Relaxed structures: IrNiCu2

In IrNiCu2, every Ni atom was replaced by Al, Rh or Pt. Each began in the structure of IrNiCu2, and the atoms and the lattice relaxed within its symmetry.

IrNiCu2 (P4mm), relaxed in LDA (GPAW):
{"group": "P4mm", "cell": {"a": 2.59, "c": 6.9}, "sites": [["Cu", "1a", 0, 0, 0.5183], ["Cu", "1b", 0.5, 0.5, 0.7603], ["Ir", "1b", 0.5, 0.5, 0.2481], ["Ni", "1a", 0, 0, 0.9984]]}

IrNiCu2 (P4mm), relaxed in vdW-DF3-opt1 (Quantum ESPRESSO):
{"group": "P4mm", "cell": {"a": 2.618, "c": 6.982}, "sites": [["Cu", "1a", 0, 0, 0.5184], ["Cu", "1b", 0.5, 0.5, 0.7602], ["Ir", "1b", 0.5, 0.5, 0.2483], ["Ni", "1a", 0, 0, 0.9981]]}

IrNiCu2 (P4mm), relaxed in revTPSS (VASP):
{"group": "P4mm", "cell": {"a": 2.608, "c": 6.968}, "sites": [["Cu", "1a", 0, 0, 0.5178], ["Cu", "1b", 0.5, 0.5, 0.7605], ["Ir", "1b", 0.5, 0.5, 0.2483], ["Ni", "1a", 0, 0, 0.9984]]}

IrNiCu2 (P4mm), relaxed in HSE06 (our DFT code):
{"group": "P4mm", "cell": {"a": 2.605, "c": 7.184}, "sites": [["Cu", "1a", 0, 0, 0.5138], ["Cu", "1b", 0.5, 0.5, 0.7628], ["Ir", "1b", 0.5, 0.5, 0.245], ["Ni", "1a", 0, 0, 0.0034]]}

IrAlCu2 (P4mm), relaxed in PBEsol (our DFT code):
{"group": "P4mm", "cell": {"a": 3.011, "c": 5.529}, "sites": [["Al", "1a", 0, 0, 0.005], ["Cu", "1a", 0, 0, 0.5275], ["Cu", "1b", 0.5, 0.5, 0.7453], ["Ir", "1b", 0.5, 0.5, 0.2472]]}

IrAlCu2 (P4mm), relaxed in LDA (GPAW):
{"group": "P4mm", "cell": {"a": 2.988, "c": 5.484}, "sites": [["Al", "1a", 0, 0, 0.004], ["Cu", "1a", 0, 0, 0.5282], ["Cu", "1b", 0.5, 0.5, 0.7449], ["Ir", "1b", 0.5, 0.5, 0.2479]]}

IrAlCu2 (P4mm), relaxed in vdW-DF3-opt1 (Quantum ESPRESSO):
{"group": "P4mm", "cell": {"a": 3.023, "c": 5.521}, "sites": [["Al", "1a", 0, 0, 0.0047], ["Cu", "1a", 0, 0, 0.5289], ["Cu", "1b", 0.5, 0.5, 0.7453], ["Ir", "1b", 0.5, 0.5, 0.2461]]}

IrAlCu2 (P4mm), relaxed in revTPSS (VASP):
{"group": "P4mm", "cell": {"a": 3.0, "c": 5.552}, "sites": [["Al", "1a", 0, 0, 0.0046], ["Cu", "1a", 0, 0, 0.5269], ["Cu", "1b", 0.5, 0.5, 0.7459], ["Ir", "1b", 0.5, 0.5, 0.2476]]}

IrAlCu2 (P4mm), relaxed in HSE06 (our DFT code):
{"group": "P4mm", "cell": {"a": 3.021, "c": 5.608}, "sites": [["Al", "1a", 0, 0, 0.0111], ["Cu", "1a", 0, 0, 0.5245], ["Cu", "1b", 0.5, 0.5, 0.7466], ["Ir", "1b", 0.5, 0.5, 0.2428]]}

IrPtCu2 (P4mm), relaxed in PBEsol (our DFT code):
{"group": "P4mm", "cell": {"a": 2.702, "c": 7.133}, "sites": [["Cu", "1a", 0, 0, 0.5174], ["Cu", "1b", 0.5, 0.5, 0.7413], ["Ir", "1b", 0.5, 0.5, 0.2694], ["Pt", "1a", 0, 0, 0.997]]}

IrPtCu2 (P4mm), relaxed in LDA (GPAW):
{"group": "P4mm", "cell": {"a": 2.687, "c": 7.037}, "sites": [["Cu", "1a", 0, 0, 0.5184], ["Cu", "1b", 0.5, 0.5, 0.7404], ["Ir", "1b", 0.5, 0.5, 0.27], ["Pt", "1a", 0, 0, 0.9963]]}

IrPtCu2 (P4mm), relaxed in vdW-DF3-opt1 (Quantum ESPRESSO):
{"group": "P4mm", "cell": {"a": 2.713, "c": 7.13}, "sites": [["Cu", "1a", 0, 0, 0.5184], ["Cu", "1b", 0.5, 0.5, 0.7403], ["Ir", "1b", 0.5, 0.5, 0.2703], ["Pt", "1a", 0, 0, 0.9959]]}

IrPtCu2 (P4mm), relaxed in revTPSS (VASP):
{"group": "P4mm", "cell": {"a": 2.702, "c": 7.111}, "sites": [["Cu", "1a", 0, 0, 0.5179], ["Cu", "1b", 0.5, 0.5, 0.7411], ["Ir", "1b", 0.5, 0.5, 0.2695], ["Pt", "1a", 0, 0, 0.9965]]}

IrPtCu2 (P4mm), relaxed in HSE06 (our DFT code):
{"group": "P4mm", "cell": {"a": 2.705, "c": 7.277}, "sites": [["Cu", "1a", 0, 0, 0.5137], ["Cu", "1b", 0.5, 0.5, 0.7445], ["Ir", "1b", 0.5, 0.5, 0.2656], ["Pt", "1a", 0, 0, 0.0012]]}

IrPtCu2 (P4mm), held on the lattice of IrNiCu2, relaxed in r2SCAN (our DFT code):
{"group": "P4mm", "cell": {"a": 2.62, "c": 7.006}, "sites": [["Cu", "1a", 0, 0, 0.5214], ["Cu", "1b", 0.5, 0.5, 0.7383], ["Ir", "1b", 0.5, 0.5, 0.2722], ["Pt", "1a", 0, 0, 0.9932]]}

IrPtCu2 (P4mm), held on the lattice of IrNiCu2, relaxed in PBEsol (our DFT code):
{"group": "P4mm", "cell": {"a": 2.609, "c": 6.99}, "sites": [["Cu", "1a", 0, 0, 0.5211], ["Cu", "1b", 0.5, 0.5, 0.7387], ["Ir", "1b", 0.5, 0.5, 0.2717], ["Pt", "1a", 0, 0, 0.9936]]}

IrPtCu2 (P4mm), held on the lattice of IrNiCu2, relaxed in LDA (GPAW):
{"group": "P4mm", "cell": {"a": 2.59, "c": 6.899}, "sites": [["Cu", "1a", 0, 0, 0.5218], ["Cu", "1b", 0.5, 0.5, 0.7381], ["Ir", "1b", 0.5, 0.5, 0.272], ["Pt", "1a", 0, 0, 0.9931]]}

IrPtCu2 (P4mm), held on the lattice of IrNiCu2, relaxed in vdW-DF3-opt1 (Quantum ESPRESSO):
{"group": "P4mm", "cell": {"a": 2.618, "c": 6.982}, "sites": [["Cu", "1a", 0, 0, 0.5219], ["Cu", "1b", 0.5, 0.5, 0.738], ["Ir", "1b", 0.5, 0.5, 0.2724], ["Pt", "1a", 0, 0, 0.9927]]}

IrPtCu2 (P4mm), held on the lattice of IrNiCu2, relaxed in revTPSS (VASP):
{"group": "P4mm", "cell": {"a": 2.608, "c": 6.968}, "sites": [["Cu", "1a", 0, 0, 0.5215], ["Cu", "1b", 0.5, 0.5, 0.7386], ["Ir", "1b", 0.5, 0.5, 0.2717], ["Pt", "1a", 0, 0, 0.9932]]}

IrPtCu2 (P4mm), held on the lattice of IrNiCu2, relaxed in HSE06 (our DFT code):
{"group": "P4mm", "cell": {"a": 2.605, "c": 7.187}, "sites": [["Cu", "1a", 0, 0, 0.5181], ["Cu", "1b", 0.5, 0.5, 0.7417], ["Ir", "1b", 0.5, 0.5, 0.2677], ["Pt", "1a", 0, 0, 0.9975]]}
